Relaxed structures: SrHfO3

In SrHfO3, one Hf atom in 8 was replaced by Re or Ir. All runs used one cell of 40 atoms, in which the atoms and the lattice relaxed.

Re substituting for Hf in SrHfO3 (I4/mcm), 1 in 8, spin-polarized, relaxed in HSE06:
{"group": "I4/m", "cell": {"a": 8.101, "c": 16.506}, "sites": [["Hf", "2b", 0, 0, 0.5], ["Hf", "4c", 0, 0.5, 0], ["Hf", "4d", 0, 0.5, 0.25], ["Hf", "4e", 0, 0, 0.2497], ["O", "4e", 0, 0, 0.1226], ["O", "4e", 0, 0, 0.3744], ["O", "8g", 0, 0.5, 0.1249], ["O", "8h", 0.0459, 0.7536, 0], ["O", "8h", 0.0506, 0.7498, 0.5], ["O", "16i", 0.0555, 0.25, 0.2491], ["Re", "2a", 0, 0, 0], ["Sr", "16i", 0.2469, 0.2476, 0.124]]}

Re substituting for Hf in SrHfO3 (I4/mcm), 1 in 8, spin-polarized, relaxed in PBEsol:
{"group": "I4/m", "cell": {"a": 8.059, "c": 16.465}, "sites": [["Hf", "2b", 0, 0, 0.5], ["Hf", "4c", 0, 0.5, 0], ["Hf", "4d", 0, 0.5, 0.25], ["Hf", "4e", 0, 0, 0.2494], ["O", "4e", 0, 0, 0.1224], ["O", "4e", 0, 0, 0.3744], ["O", "8g", 0, 0.5, 0.1249], ["O", "8h", 0.0475, 0.7538, 0], ["O", "8h", 0.0536, 0.7499, 0.5], ["O", "16i", 0.0588, 0.25, 0.2492], ["Re", "2a", 0, 0, 0], ["Sr", "16i", 0.2472, 0.2479, 0.1241]]}

Re substituting for Hf in SrHfO3 (I4/mcm), 1 in 8, spin-polarized, relaxed in r2SCAN:
{"group": "I4/m", "cell": {"a": 8.1, "c": 16.52}, "sites": [["Hf", "2b", 0, 0, 0.5], ["Hf", "4c", 0, 0.5, 0], ["Hf", "4d", 0, 0.5, 0.25], ["Hf", "4e", 0, 0, 0.2497], ["O", "4e", 0, 0, 0.1228], ["O", "4e", 0, 0, 0.3745], ["O", "8g", 0, 0.5, 0.1249], ["O", "8h", 0.0458, 0.7533, 0], ["O", "8h", 0.0504, 0.7498, 0.5], ["O", "16i", 0.0555, 0.25, 0.2493], ["Re", "2a", 0, 0, 0], ["Sr", "16i", 0.2472, 0.2478, 0.124]]}

Re substituting for Hf in SrHfO3 (I4/mcm), 1 in 8, spin-polarized, relaxed in r2SCAN+rVV10:
{"group": "I4/m", "cell": {"a": 8.071, "c": 16.488}, "sites": [["Hf", "2b", 0, 0, 0.5], ["Hf", "4c", 0, 0.5, 0], ["Hf", "4d", 0, 0.5, 0.25], ["Hf", "4e", 0, 0, 0.2496], ["O", "4e", 0, 0, 0.1228], ["O", "4e", 0, 0, 0.3745], ["O", "8g", 0, 0.5, 0.1249], ["O", "8h", 0.0469, 0.7532, 0], ["O", "8h", 0.0517, 0.7499, 0.5], ["O", "16i", 0.0567, 0.25, 0.2493], ["Re", "2a", 0, 0, 0], ["Sr", "16i", 0.2474, 0.2479, 0.1241]]}

Re substituting for Hf in SrHfO3 (I4/mcm), 1 in 8, spin-polarized, relaxed in HISS:
{"group": "I4/m", "cell": {"a": 8.076, "c": 16.465}, "sites": [["Hf", "2b", 0, 0, 0.5], ["Hf", "4c", 0, 0.5, 0], ["Hf", "4d", 0, 0.5, 0.25], ["Hf", "4e", 0, 0, 0.2496], ["O", "4e", 0, 0, 0.1227], ["O", "4e", 0, 0, 0.3745], ["O", "8g", 0, 0.5, 0.1249], ["O", "8h", 0.0462, 0.7536, 0], ["O", "8h", 0.0508, 0.7498, 0.5], ["O", "16i", 0.0556, 0.2499, 0.2492], ["Re", "2a", 0, 0, 0], ["Sr", "16i", 0.2472, 0.2477, 0.124]]}

Ir substituting for Hf in SrHfO3 (I4/mcm), 1 in 8, spin-polarized, relaxed in HSE06:
{"group": "I4/m", "cell": {"a": 8.077, "c": 16.529}, "sites": [["Hf", "2b", 0, 0, 0.5], ["Hf", "4c", 0, 0.5, 0], ["Hf", "4d", 0, 0.5, 0.25], ["Hf", "4e", 0, 0, 0.2497], ["Ir", "2a", 0, 0, 0], ["O", "4e", 0, 0, 0.124], ["O", "4e", 0, 0, 0.3747], ["O", "8g", 0, 0.5, 0.1247], ["O", "8h", 0.0437, 0.7564, 0], ["O", "8h", 0.0508, 0.7491, 0.5], ["O", "16i", 0.0569, 0.2503, 0.2498], ["Sr", "16i", 0.2447, 0.2466, 0.1244]]}

Ir substituting for Hf in SrHfO3 (I4/mcm), 1 in 8, spin-polarized, relaxed in PBEsol:
{"group": "I4/m", "cell": {"a": 8.036, "c": 16.488}, "sites": [["Hf", "2b", 0, 0, 0.5], ["Hf", "4c", 0, 0.5, 0], ["Hf", "4d", 0, 0.5, 0.25], ["Hf", "4e", 0, 0, 0.2495], ["Ir", "2a", 0, 0, 0], ["O", "4e", 0, 0, 0.1238], ["O", "4e", 0, 0, 0.3746], ["O", "8g", 0, 0.5, 0.1249], ["O", "8h", 0.0464, 0.7554, 0], ["O", "8h", 0.0546, 0.7494, 0.5], ["O", "16i", 0.06, 0.2502, 0.25], ["Sr", "16i", 0.2452, 0.247, 0.1245]]}

Ir substituting for Hf in SrHfO3 (I4/mcm), 1 in 8, spin-polarized, relaxed in r2SCAN:
{"group": "I4/m", "cell": {"a": 8.074, "c": 16.549}, "sites": [["Hf", "2b", 0, 0, 0.5], ["Hf", "4c", 0, 0.5, 0], ["Hf", "4d", 0, 0.5, 0.25], ["Hf", "4e", 0, 0, 0.2499], ["Ir", "2a", 0, 0, 0], ["O", "4e", 0, 0, 0.1245], ["O", "4e", 0, 0, 0.3748], ["O", "8g", 0, 0.5, 0.1248], ["O", "8h", 0.0444, 0.7555, 0], ["O", "8h", 0.0514, 0.7492, 0.5], ["O", "16i", 0.057, 0.2503, 0.2502], ["Sr", "16i", 0.2449, 0.2468, 0.1245]]}

Ir substituting for Hf in SrHfO3 (I4/mcm), 1 in 8, spin-polarized, relaxed in r2SCAN+rVV10:
{"group": "I4/m", "cell": {"a": 8.047, "c": 16.517}, "sites": [["Hf", "2b", 0, 0, 0.5], ["Hf", "4c", 0, 0.5, 0], ["Hf", "4d", 0, 0.5, 0.25], ["Hf", "4e", 0, 0, 0.2498], ["Ir", "2a", 0, 0, 0], ["O", "4e", 0, 0, 0.1244], ["O", "4e", 0, 0, 0.3748], ["O", "8g", 0, 0.5, 0.1248], ["O", "8h", 0.0451, 0.7554, 0], ["O", "8h", 0.0524, 0.7492, 0.5], ["O", "16i", 0.058, 0.2502, 0.2502], ["Sr", "16i", 0.2452, 0.2469, 0.1244]]}

Ir substituting for Hf in SrHfO3 (I4/mcm), 1 in 8, spin-polarized, relaxed in HISS:
{"group": "I4/m", "cell": {"a": 8.051, "c": 16.482}, "sites": [["Hf", "2b", 0, 0, 0.5], ["Hf", "4c", 0, 0.5, 0], ["Hf", "4d", 0, 0.5, 0.25], ["Hf", "4e", 0, 0, 0.2496], ["Ir", "2a", 0, 0, 0], ["O", "4e", 0, 0, 0.1238], ["O", "4e", 0, 0, 0.3747], ["O", "8g", 0, 0.5, 0.1247], ["O", "8h", 0.0433, 0.7566, 0], ["O", "8h", 0.0504, 0.7492, 0.5], ["O", "16i", 0.0569, 0.2502, 0.2497], ["Sr", "16i", 0.2451, 0.2466, 0.1242]]}
